Relaxed structures: Pb2Mg3As2O2

One point defect at a time was put into Pb2Mg3As2O2: Mg vacancy (4-fold site); Mg interstitial. The perfect cell has 36 atoms. Its lattice was held, and the atoms relaxed.

A neutral Mg vacancy (4-fold site) in Pb2Mg3As2O2 (I4/mmm), 36-atom cell, relaxed in PBEsol (VASP):
{"group": "C2/m", "cell": {"a": 11.848, "b": 11.848, "c": 9.819, "beta": 107.56}, "sites": [["As", "4i", 0.0799, 0.5, 0.3238], ["As", "4i", 0.0915, 0, 0.3354], ["As", "8j", 0.1669, 0.252, 0.6709], ["Mg", "2b", 0, 0.5, 0], ["Mg", "4e", 0.25, 0.25, 0], ["Mg", "4h", 0, 0.1255, 0.5], ["Mg", "4h", 0, 0.3764, 0.5], ["Mg", "8j", 0.2454, 0.3738, 0.4903], ["O", "8j", 0.1173, 0.3753, 0.9776], ["O", "8j", 0.1233, 0.1383, 0.9867], ["Pb", "4i", 0.162, 0, 0.8427], ["Pb", "4i", 0.1851, 0.5, 0.8271], ["Pb", "8j", 0.0359, 0.2392, 0.1665]]}

A neutral Mg interstitial in Pb2Mg3As2O2 (I4/mmm), 36-atom cell, relaxed in PBEsol (VASP):
37
Lattice="-8.3778 0 0 0 8.3778 0 2.0944 2.0944 -9.3614" pbc="T T T"
O -4.203 2.193 -9.303
O -6.184 4.175 -9.303
Mg -2.169 6.208 -9.333
Pb 0.165 4.155 -7.808
Pb -4.223 8.543 -7.808
Pb -4.34 4.038 -7.732
Pb 0.087 8.464 -6.927
As -2.085 6.293 -6.453
As -2.105 2.11 -6.446
As -6.267 6.273 -6.446
As -6.25 2.128 -6.217
Mg -2.066 4.16 -4.984
Mg -4.218 6.311 -4.984
Mg 0.058 6.289 -4.882
Mg -2.089 8.436 -4.882
Mg -4.14 2.084 -4.663
Mg -6.294 4.238 -4.663
Mg -0.029 2.094 -4.575
Mg -6.283 8.349 -4.575
As -4.081 4.297 -3.226
As -0.119 4.295 -3.168
As -4.083 8.259 -3.168
As -0.105 8.273 -3.091
Mg -2.104 6.274 -3.021
Pb -2.246 2.109 -1.696
Pb -6.269 6.132 -1.696
Pb -6.215 2.163 -1.629
Pb -2.117 6.261 -0.403
O -4.282 2.09 -0.316
O -6.288 4.096 -0.316
Mg 0.042 8.42 -0.219
Mg -4.247 0.057 -0.055
O -2.102 0.283 -0.072
Mg -8.321 4.131 -0.055
O -8.095 6.276 -0.072
O -2.103 3.891 -0.044
O -4.487 6.275 -0.044
